Relaxed structures: NbWMo2S8

A uniaxial stress strained NbWMo2S8 along [100]. Positive strain is tensile. Indices refer to the conventional cell of the ordered crystal (Pmm2). The atoms and the rest of the lattice relaxed, so that the only stress is the imposed one.

NbWMo2S8 (Pmm2), +0.8% uniaxial strain along [100], relaxed in rev-vdW-DF2 (VASP):
{"group": "Pmm2", "cell": {"a": 3.237, "b": 12.159, "c": 5.554}, "sites": [["Mo", "1a", 0, 0, 0.3356], ["Mo", "1d", 0.5, 0.5, 0.1676], ["Nb", "1c", 0.5, 0, 0.8301], ["S", "2g", 0, 0.1302, 0.6631], ["S", "2g", 0, 0.3723, 0.3332], ["S", "2h", 0.5, 0.1279, 0.172], ["S", "2h", 0.5, 0.3724, 0.8323], ["W", "1b", 0, 0.5, 0.6656]]}

NbWMo2S8 (Pmm2), +1.6% uniaxial strain along [100], relaxed in rev-vdW-DF2 (VASP):
{"group": "Pmm2", "cell": {"a": 3.263, "b": 12.145, "c": 5.543}, "sites": [["Mo", "1a", 0, 0, 0.3364], ["Mo", "1d", 0.5, 0.5, 0.1667], ["Nb", "1c", 0.5, 0, 0.8308], ["S", "2g", 0, 0.13, 0.6646], ["S", "2g", 0, 0.3724, 0.3318], ["S", "2h", 0.5, 0.1277, 0.1735], ["S", "2h", 0.5, 0.3725, 0.8308], ["W", "1b", 0, 0.5, 0.6647]]}

NbWMo2S8 (Pmm2), +2.4% uniaxial strain along [100], relaxed in rev-vdW-DF2 (VASP):
{"group": "Pmm2", "cell": {"a": 3.288, "b": 12.133, "c": 5.532}, "sites": [["Mo", "1a", 0, 0, 0.3369], ["Mo", "1d", 0.5, 0.5, 0.1661], ["Nb", "1c", 0.5, 0, 0.8313], ["S", "2g", 0, 0.1298, 0.6658], ["S", "2g", 0, 0.3725, 0.3306], ["S", "2h", 0.5, 0.1276, 0.1748], ["S", "2h", 0.5, 0.3727, 0.8296], ["W", "1b", 0, 0.5, 0.6641]]}

NbWMo2S8 (Pmm2), +2.4% uniaxial strain along [100], other dimensions held, relaxed in rev-vdW-DF2 (VASP):
{"group": "Pmm2", "cell": {"a": 3.288, "b": 12.177, "c": 5.564}, "sites": [["Mo", "1a", 0, 0, 0.3364], ["Mo", "1d", 0.5, 0.5, 0.1667], ["Nb", "1c", 0.5, 0, 0.8308], ["S", "2g", 0, 0.1291, 0.6647], ["S", "2g", 0, 0.3732, 0.3316], ["S", "2h", 0.5, 0.1269, 0.1739], ["S", "2h", 0.5, 0.3733, 0.8305], ["W", "1b", 0, 0.5, 0.6647]]}
